Tetragonal Ti5TaAu2 from first principles

This crystal was built from Ti5VAu2 (P-4m2) by replacing V by Ta.

How was it computed?
Our DFT code relaxed the cell in r2SCAN, with our DFT code's soft PAW datasets, plane waves to 500 eV, Gaussian smearing of 0.1 eV. A copy was also relaxed with the hybrid HSE06 (our DFT code).

Computing times, on virtual CPUs of a shared AMD EPYC server
Method | k-points | One run
r2SCAN (our DFT code) | 7×7×7 | 59 s on 1 CPU
r2SCAN+D3(BJ)-ATM (our DFT code) | 7×7×7 | 38 s on 1 CPU
mBEEF (VASP) | 7×7×7 | not given
HSE06 (our DFT code) | 6×6×6 | 1.8 min on 4 CPUs
One run is the wall time to compute the 8-atom cell from scratch, at fixed geometry with those k-points, plus any analysis of its bands, orbitals and charges, which differs between methods.

The resistivity is only the part that phonons cause in a perfect, ordered crystal, by the Boltzmann equation with harmonic phonons and no thermal expansion. In tests, half of 74 compounds measured 1.1 to 2 times r2SCAN's value, or 1.2 to 2.1 times PBEsol's, in part from their defects. A quarter measured more, carbides often several times as much, and a few about a third less than was computed. Spin-orbit coupling is left out, and can matter with Au or Ta: in tests with Ta, W, Re, Ir and Pt, leaving it out put the resistivity 4 to 36% low. The mean over directions is the inverse of the mean conductivity, and is near a polycrystal's value. HSE06 tends to make a metal's bands too wide and its moments too large, so a GGA is often nearer to measurement.

Where are the atoms?
data_Ti5TaAu2
_symmetry_space_group_name_H-M 'P-4m2'
_symmetry_Int_Tables_number 115
_cell_length_a 5.095
_cell_length_b 5.095
_cell_length_c 5.118
_cell_angle_alpha 90
_cell_angle_beta 90
_cell_angle_gamma 90
loop_
_atom_site_label
_atom_site_fract_x
_atom_site_fract_y
_atom_site_fract_z
Ti1 0 0 0
Ti2 0.5 0.2487 0.2497
Ta1 0 0 0.5
Au1 0 0.5 0.2479

What does the calculation predict?
Property | r2SCAN | HSE06
Formation energy (eV/atom) | −0.357 | −0.318
Volume per atom (Å³) | 16.61 | 16.57
Resistivity from phonons at 300 K (mean over directions), in μΩ cm | 33.3 | n/a

It has no band gap in r2SCAN, and the states at the Fermi level are mainly Ti d. It has none in HSE06 either.

What is known of its stability?
At 0 K, r2SCAN finds no imaginary vibration in a supercell of 64 atoms.